Relaxed structures: MoPt

In MoPt, a fraction x of the Mo atoms was replaced by W. Every composition used one cell of 8 atoms with 4 of these sites, and the atoms and the lattice relaxed.

MoPt (Pmma), relaxed in vdW-DF2 (VASP):
{"group": "Pmma", "cell": {"a": 4.616, "b": 2.829, "c": 5.107}, "sites": [["Mo", "2f", 0.25, 0.5, 0.1613], ["Pt", "2e", 0.25, 0, 0.6655]]}

Mo3WPt4 (Fmm2), relaxed in PBEsol (Quantum ESPRESSO):
{"group": "Fmm2", "cell": {"a": 5.444, "b": 8.915, "c": 9.833}, "sites": [["Mo", "4a", 0, 0, 0.9562], ["Mo", "8c", 0, 0.2495, 0.2929], ["Pt", "8b", 0.25, 0.25, 0.0432], ["Pt", "8d", 0.25, 0, 0.2072], ["W", "4a", 0, 0, 0.4573]]}

Mo3WPt4 (Fmm2), relaxed in vdW-DF2 (VASP):
{"group": "Fmm2", "cell": {"a": 5.663, "b": 9.235, "c": 10.216}, "sites": [["Mo", "4a", 0, 0, 0.9548], ["Mo", "8c", 0, 0.249, 0.2942], ["Pt", "8b", 0.25, 0.25, 0.0424], ["Pt", "8d", 0.2499, 0, 0.7079], ["W", "4a", 0, 0, 0.4564]]}

MoWPt2 (C2/m), relaxed in PBEsol (Quantum ESPRESSO):
{"group": "C2/m", "cell": {"a": 8.923, "b": 5.452, "c": 6.642, "beta": 132.19}, "sites": [["Mo", "4i", 0.207, 0.5, 0.1629], ["Pt", "8j", 0.0431, 0.25, 0.3361], ["W", "4i", 0.2071, 0, 0.1652]]}

MoWPt2 (C2/m), relaxed in vdW-DF2 (VASP):
{"group": "C2/m", "cell": {"a": 9.24, "b": 5.667, "c": 6.889, "beta": 132.12}, "sites": [["Mo", "4i", 0.0461, 0.5, 0.84], ["Pt", "8j", 0.2077, 0.2498, 0.6653], ["W", "4i", 0.0423, 0, 0.8369]]}

MoW3Pt4 (Fmm2), relaxed in PBEsol (Quantum ESPRESSO):
{"group": "Fmm2", "cell": {"a": 5.458, "b": 8.93, "c": 9.85}, "sites": [["Mo", "4a", 0, 0, 0.4566], ["Pt", "8b", 0.25, 0.25, 0.043], ["Pt", "8d", 0.25, 0, 0.2067], ["W", "4a", 0, 0, 0.9578], ["W", "8c", 0, 0.2494, 0.7931]]}

MoW3Pt4 (Fmm2), relaxed in vdW-DF2 (VASP):
{"group": "Fmm2", "cell": {"a": 5.671, "b": 9.245, "c": 10.227}, "sites": [["Mo", "4a", 0, 0, 0.4551], ["Pt", "8b", 0.25, 0.25, 0.0423], ["Pt", "8d", 0.2498, 0, 0.2073], ["W", "4a", 0, 0, 0.9568], ["W", "8c", 0, 0.2488, 0.7944]]}

WPt (Pmma), relaxed in vdW-DF2 (VASP):
{"group": "Pmma", "cell": {"a": 4.624, "b": 2.837, "c": 5.118}, "sites": [["Pt", "2f", 0.25, 0.5, 0.6645], ["W", "2e", 0.25, 0, 0.1614]]}
